Trigonal TlZnInCl6 from first principles

TlZnInCl6 was derived from TlHgInCl6 (P312) by replacing Hg by Zn.

Method
HSE06: hybrid DFT (our DFT code), gave the structure
r2SCAN: meta-GGA DFT (our DFT code), relaxed for itself
PET-MAD-S 1.6: machine-learned potential, relaxed for itself

Computing times, on virtual CPUs of a shared AMD EPYC server
Method | k-points | One run
HSE06 (our DFT code) | 4×4×4 | 1.7 min on 2 CPUs
r2SCAN (our DFT code) | 4×4×4 | 32 s on 1 CPU
LAK (VASP) | 4×4×4 | not given
TASK (VASP) | 4×4×4 | not given
DD-r2SCANH (VASP) | 2×2×2 | not given
PET-MAD-S 1.6 | n/a | under 1 s on 1 CPU
One run is the wall time to compute the 9-atom cell from scratch, at fixed geometry with those k-points, plus any analysis of its bands, orbitals and charges, which differs between methods. One run of DD-r2SCANH (VASP) leaves out the run for its permittivity.

Spin-orbit coupling is left out of the properties listed below, though the crystal holds Tl.

Structure
The crystal is trigonal (P312). Its primitive cell in extended XYZ format, in Å:
9
Lattice="6.5187 0 0 -3.2594 5.6454 0 0 0 7.2504" pbc="T T T"
Cl -0.841 5.613 5.05
Cl -1.181 2.111 5.05
Cl 2.022 3.567 5.05
Cl -2.022 3.567 2.2
Cl 0.841 5.613 2.2
Cl 1.181 2.111 2.2
In 3.259 1.882 3.625
Zn 0 3.764 3.625
Tl 0 0 0

Tl has 6 Cl at 3.27 Å; Zn has 6 Cl at 2.48 Å; In has 6 Cl at 2.53 Å.

Properties
Property | HSE06 | r2SCAN | PET-MAD-S 1.6
Band gap (eV) | 4.47 | 3.73 | n/a
Formation energy (eV/atom) | −1.234 | −1.345 | −1.358
Volume per atom (Å³) | 29.65 | 28.84 | 29.15
Bulk modulus (GPa) | n/a | n/a | 22
Harmonic-mean hole mass (m_e) | n/a | 0.78 | n/a
Shear modulus (GPa) | n/a | n/a | 8

In HSE06 the gap is indirect. The hybrid DD-r2SCANH in the program VASP disagrees on the band gap, giving 6.06 eV. TASK in the program GPAW has no result, as it didn't converge within the allowed steps.

Stability
At 0 K, HSE06 finds no imaginary vibration at the zone centre.